Relaxed structures: Ca2Mg3Ir

In Ca2Mg3Ir, one Ca atom in 12 was replaced by Na, Zr or La. All runs used one cell of 36 atoms, in which the atoms and the lattice relaxed.

Ca2Mg3Ir (P63/mmc), relaxed in PBEsol (our DFT code):
{"group": "P6_3/mmc", "cell": {"a": 5.876, "c": 9.122}, "sites": [["Ca", "4f", "1/3", "2/3", 0.5509], ["Ir", "2a", 0, 0, 0], ["Mg", "6h", 0.1584, 0.3169, 0.25]]}

Ca2Mg3Ir (P63/mmc), relaxed in SG4 (VASP):
{"group": "P6_3/mmc", "cell": {"a": 5.889, "c": 9.144}, "sites": [["Ca", "4f", "1/3", "2/3", 0.5508], ["Ir", "2a", 0, 0, 0], ["Mg", "6h", 0.1582, 0.3165, 0.25]]}

Ca2Mg3Ir (P63/mmc), relaxed in HSE06 (our DFT code):
{"group": "P6_3/mmc", "cell": {"a": 5.953, "c": 9.171}, "sites": [["Ca", "4f", "1/3", "2/3", 0.5497], ["Ir", "2a", 0, 0, 0], ["Mg", "6h", 0.1567, 0.3134, 0.25]]}

Na substituting for Ca in Ca2Mg3Ir (P63/mmc), 1 in 12, relaxed in r2SCAN (our DFT code):
{"group": "R3", "cell": {"a": 10.299, "c": 27.302}, "sites": [["Ca", "3a", 0, 0, 0.1469], ["Ca", "3a", 0, 0, 0.3492], ["Ca", "3a", 0, 0, 0.4822], ["Ca", "3a", 0, 0, 0.6829], ["Ca", "3a", 0, 0, 0.8186], ["Ca", "9b", 0.0008, 0.338, 0.9833], ["Ca", "9b", 0.0025, 0.3306, 0.8504], ["Ir", "9b", 0.0002, 0.6476, 0.9998], ["Ir", "9b", 0.0005, 0.6725, 0.8331], ["Mg", "9b", 0.0012, 0.8249, 0.2482], ["Mg", "9b", 0.0023, 0.5125, 0.4155], ["Mg", "9b", 0.1556, 0.8204, 0.0829], ["Mg", "9b", 0.1565, 0.6669, 0.5877], ["Mg", "9b", 0.1581, 0.6675, 0.2485], ["Mg", "9b", 0.1611, 0.8271, 0.4176], ["Na", "3a", 0, 0, 0.0192]]}

Na substituting for Ca in Ca2Mg3Ir (P63/mmc), 1 in 12, relaxed in PBEsol (our DFT code):
{"group": "R3", "cell": {"a": 10.212, "c": 27.169}, "sites": [["Ca", "3a", 0, 0, 0.1863], ["Ca", "3a", 0, 0, 0.5146], ["Ca", "3a", 0, 0, 0.6506], ["Ca", "3a", 0, 0, 0.8513], ["Ca", "3a", 0, 0, 0.984], ["Ca", "9b", 0.0059, 0.334, 0.6834], ["Ca", "9b", 0.0063, 0.3365, 0.1496], ["Ir", "9b", 0.0001, 0.6459, 0.3336], ["Ir", "9b", 0.0074, 0.6679, 0.1669], ["Mg", "9b", 0.0002, 0.824, 0.4121], ["Mg", "9b", 0.0008, 0.505, 0.2488], ["Mg", "9b", 0.0008, 0.8259, 0.7518], ["Mg", "9b", 0.0019, 0.512, 0.5837], ["Mg", "9b", 0.1577, 0.822, 0.2513], ["Mg", "9b", 0.1595, 0.6679, 0.7518], ["Na", "3a", 0, 0, 0.3139]]}

Na substituting for Ca in Ca2Mg3Ir (P63/mmc), 1 in 12, relaxed in SG4 (VASP):
{"group": "R3", "cell": {"a": 10.229, "c": 27.24}, "sites": [["Ca", "3a", 0, 0, 0.1863], ["Ca", "3a", 0, 0, 0.5148], ["Ca", "3a", 0, 0, 0.6505], ["Ca", "3a", 0, 0, 0.8511], ["Ca", "3a", 0, 0, 0.984], ["Ca", "9b", 0.0044, 0.334, 0.6833], ["Ca", "9b", 0.0051, 0.3355, 0.1496], ["Ir", "9b", 0.0058, 0.6678, 0.1669], ["Ir", "9b", 0.0196, 0.6861, 0.6669], ["Mg", "9b", 0.0002, 0.8239, 0.4125], ["Mg", "9b", 0.0007, 0.5053, 0.2489], ["Mg", "9b", 0.001, 0.8258, 0.7515], ["Mg", "9b", 0.0018, 0.5119, 0.5838], ["Mg", "9b", 0.1574, 0.8219, 0.2512], ["Mg", "9b", 0.1594, 0.668, 0.7517], ["Na", "3a", 0, 0, 0.3142]]}

Na substituting for Ca in Ca2Mg3Ir (P63/mmc), 1 in 12, relaxed in HSE06 (our DFT code):
{"group": "R3", "cell": {"a": 10.348, "c": 27.283}, "sites": [["Ca", "3a", 0, 0, 0.1469], ["Ca", "3a", 0, 0, 0.3486], ["Ca", "3a", 0, 0, 0.4824], ["Ca", "3a", 0, 0, 0.6824], ["Ca", "3a", 0, 0, 0.8193], ["Ca", "9b", 0.001, 0.3387, 0.9838], ["Ca", "9b", 0.0025, 0.3298, 0.8501], ["Ir", "9b", 0.0001, 0.6459, 0.9997], ["Ir", "9b", 0.0069, 0.6667, 0.4997], ["Mg", "9b", 0.0014, 0.8243, 0.2478], ["Mg", "9b", 0.0026, 0.5134, 0.4155], ["Mg", "9b", 0.1549, 0.8194, 0.083], ["Mg", "9b", 0.1557, 0.667, 0.5883], ["Mg", "9b", 0.1577, 0.6676, 0.2483], ["Mg", "9b", 0.1608, 0.8267, 0.4176], ["Na", "3a", 0, 0, 0.0189]]}

Zr substituting for Ca in Ca2Mg3Ir (P63/mmc), 1 in 12, relaxed in r2SCAN (our DFT code):
{"group": "R3", "cell": {"a": 10.276, "c": 27.651}, "sites": [["Ca", "3a", 0, 0, 0.183], ["Ca", "3a", 0, 0, 0.3138], ["Ca", "3a", 0, 0, 0.5163], ["Ca", "3a", 0, 0, 0.855], ["Ca", "3a", 0, 0, 0.982], ["Ca", "9b", 0.0009, 0.3147, 0.6834], ["Ca", "9b", 0.0095, 0.3344, 0.1488], ["Ir", "9b", 0.0089, 0.6711, 0.1664], ["Ir", "9b", 0.067, 0.6673, 0.3336], ["Mg", "9b", 0.0043, 0.8254, 0.414], ["Mg", "9b", 0.0067, 0.51, 0.2486], ["Mg", "9b", 0.1553, 0.8209, 0.9153], ["Mg", "9b", 0.1573, 0.6703, 0.7487], ["Mg", "9b", 0.1626, 0.6672, 0.4233], ["Mg", "9b", 0.1633, 0.8242, 0.249], ["Zr", "3a", 0, 0, 0.6567]]}

Zr substituting for Ca in Ca2Mg3Ir (P63/mmc), 1 in 12, relaxed in PBEsol (our DFT code):
{"group": "R3", "cell": {"a": 10.19, "c": 27.474}, "sites": [["Ca", "3a", 0, 0, 0.1504], ["Ca", "3a", 0, 0, 0.3528], ["Ca", "3a", 0, 0, 0.4837], ["Ca", "3a", 0, 0, 0.6848], ["Ca", "3a", 0, 0, 0.8115], ["Ca", "9b", 0.0004, 0.3433, 0.8512], ["Ca", "9b", 0.0201, 0.3524, 0.6498], ["Ir", "9b", 0.0005, 0.733, 0.9997], ["Ir", "9b", 0.004, 0.6606, 0.8336], ["Mg", "9b", 0.0006, 0.8303, 0.9097], ["Mg", "9b", 0.0012, 0.5122, 0.0841], ["Mg", "9b", 0.0038, 0.8249, 0.5852], ["Mg", "9b", 0.0055, 0.5076, 0.7509], ["Mg", "9b", 0.1596, 0.6712, 0.9196], ["Mg", "9b", 0.1642, 0.8242, 0.7517], ["Zr", "3a", 0, 0, 0.0103]]}

Zr substituting for Ca in Ca2Mg3Ir (P63/mmc), 1 in 12, relaxed in SG4 (VASP):
{"group": "R3", "cell": {"a": 10.2, "c": 27.547}, "sites": [["Ca", "3a", 0, 0, 0.1504], ["Ca", "3a", 0, 0, 0.3527], ["Ca", "3a", 0, 0, 0.4837], ["Ca", "3a", 0, 0, 0.6847], ["Ca", "3a", 0, 0, 0.8117], ["Ca", "9b", 0.0084, 0.3334, 0.1845], ["Ca", "9b", 0.0193, 0.3518, 0.6498], ["Ir", "9b", 0.0005, 0.7315, 0.9999], ["Ir", "9b", 0.0036, 0.6617, 0.8336], ["Mg", "9b", 0.0006, 0.8304, 0.9102], ["Mg", "9b", 0.0011, 0.5126, 0.0839], ["Mg", "9b", 0.0038, 0.8247, 0.5851], ["Mg", "9b", 0.0059, 0.508, 0.751], ["Mg", "9b", 0.1594, 0.6712, 0.9194], ["Mg", "9b", 0.1644, 0.8242, 0.7515], ["Zr", "3a", 0, 0, 0.0104]]}

Zr substituting for Ca in Ca2Mg3Ir (P63/mmc), 1 in 12, relaxed in HSE06 (our DFT code):
{"group": "R3", "cell": {"a": 10.336, "c": 27.68}, "sites": [["Ca", "3a", 0, 0, 0.1831], ["Ca", "3a", 0, 0, 0.5218], ["Ca", "3a", 0, 0, 0.6493], ["Ca", "3a", 0, 0, 0.8494], ["Ca", "3a", 0, 0, 0.9805], ["Ca", "9b", 0.0012, 0.3139, 0.3495], ["Ca", "9b", 0.0126, 0.3369, 0.8154], ["Ir", "9b", 0.0111, 0.6711, 0.833], ["Ir", "9b", 0.0726, 0.6677, 0.0004], ["Mg", "9b", 0.005, 0.8253, 0.0806], ["Mg", "9b", 0.0064, 0.5108, 0.9152], ["Mg", "9b", 0.1562, 0.8218, 0.5804], ["Mg", "9b", 0.1569, 0.6709, 0.416], ["Mg", "9b", 0.1619, 0.6672, 0.0907], ["Mg", "9b", 0.1622, 0.823, 0.9157], ["Zr", "3a", 0, 0, 0.3252]]}

La substituting for Ca in Ca2Mg3Ir (P63/mmc), 1 in 12, relaxed in r2SCAN (our DFT code):
{"group": "R3", "cell": {"a": 10.289, "c": 27.572}, "sites": [["Ca", "3a", 0, 0, 0.151], ["Ca", "3a", 0, 0, 0.3512], ["Ca", "3a", 0, 0, 0.4837], ["Ca", "3a", 0, 0, 0.6844], ["Ca", "3a", 0, 0, 0.8148], ["Ca", "9b", 0.0045, 0.3348, 0.1838], ["Ca", "9b", 0.005, 0.3384, 0.6495], ["Ir", "9b", 0.0006, 0.6858, 0], ["Ir", "9b", 0.0048, 0.6712, 0.1668], ["La", "3a", 0, 0, 0.0147], ["Mg", "9b", 0.0002, 0.8245, 0.9131], ["Mg", "9b", 0.0003, 0.5075, 0.7506], ["Mg", "9b", 0.0004, 0.5123, 0.0829], ["Mg", "9b", 0.0012, 0.824, 0.5844], ["Mg", "9b", 0.1577, 0.668, 0.9178], ["Mg", "9b", 0.1591, 0.825, 0.7511]]}

La substituting for Ca in Ca2Mg3Ir (P63/mmc), 1 in 12, relaxed in PBEsol (our DFT code):
{"group": "R3", "cell": {"a": 10.197, "c": 27.43}, "sites": [["Ca", "3a", 0, 0, 0.1857], ["Ca", "3a", 0, 0, 0.3155], ["Ca", "3a", 0, 0, 0.5164], ["Ca", "3a", 0, 0, 0.6488], ["Ca", "3a", 0, 0, 0.8488], ["Ca", "9b", 0.0002, 0.3261, 0.0172], ["Ca", "9b", 0.0026, 0.3392, 0.1494], ["Ir", "9b", 0.0013, 0.6616, 0.1666], ["Ir", "9b", 0.0233, 0.6671, 0.6666], ["La", "3a", 0, 0, 0.9854], ["Mg", "9b", 0.0013, 0.5075, 0.5819], ["Mg", "9b", 0.0016, 0.8253, 0.7486], ["Mg", "9b", 0.1555, 0.8216, 0.2508], ["Mg", "9b", 0.1584, 0.668, 0.082], ["Mg", "9b", 0.1593, 0.667, 0.7541], ["Mg", "9b", 0.161, 0.8271, 0.5826]]}

La substituting for Ca in Ca2Mg3Ir (P63/mmc), 1 in 12, relaxed in SG4 (VASP):
{"group": "R3", "cell": {"a": 10.215, "c": 27.505}, "sites": [["Ca", "3a", 0, 0, 0.1822], ["Ca", "3a", 0, 0, 0.5189], ["Ca", "3a", 0, 0, 0.649], ["Ca", "3a", 0, 0, 0.8497], ["Ca", "3a", 0, 0, 0.9822], ["Ca", "9b", 0.0002, 0.3267, 0.3505], ["Ca", "9b", 0.0021, 0.3382, 0.4828], ["Ir", "9b", 0.0007, 0.6623, 0.4999], ["Ir", "9b", 0.023, 0.6671, 0], ["La", "3a", 0, 0, 0.3186], ["Mg", "9b", 0.0014, 0.5076, 0.9154], ["Mg", "9b", 0.0017, 0.8251, 0.082], ["Mg", "9b", 0.1553, 0.8215, 0.5841], ["Mg", "9b", 0.1582, 0.6681, 0.4155], ["Mg", "9b", 0.1593, 0.6669, 0.0871], ["Mg", "9b", 0.1609, 0.8268, 0.9159]]}

La substituting for Ca in Ca2Mg3Ir (P63/mmc), 1 in 12, relaxed in HSE06 (our DFT code):
{"group": "R3", "cell": {"a": 10.333, "c": 27.567}, "sites": [["Ca", "3a", 0, 0, 0.1516], ["Ca", "3a", 0, 0, 0.351], ["Ca", "3a", 0, 0, 0.4841], ["Ca", "3a", 0, 0, 0.684], ["Ca", "3a", 0, 0, 0.8149], ["Ca", "9b", 0.0049, 0.3347, 0.1835], ["Ca", "9b", 0.0062, 0.3393, 0.6499], ["Ir", "9b", 0.0006, 0.6622, 0.8335], ["Ir", "9b", 0.0007, 0.6892, 0.9999], ["La", "3a", 0, 0, 0.0143], ["Mg", "9b", 0.0003, 0.5133, 0.0829], ["Mg", "9b", 0.0004, 0.8243, 0.9128], ["Mg", "9b", 0.0008, 0.5083, 0.7506], ["Mg", "9b", 0.0015, 0.8232, 0.5844], ["Mg", "9b", 0.1571, 0.6685, 0.9181], ["Mg", "9b", 0.159, 0.8244, 0.7511]]}
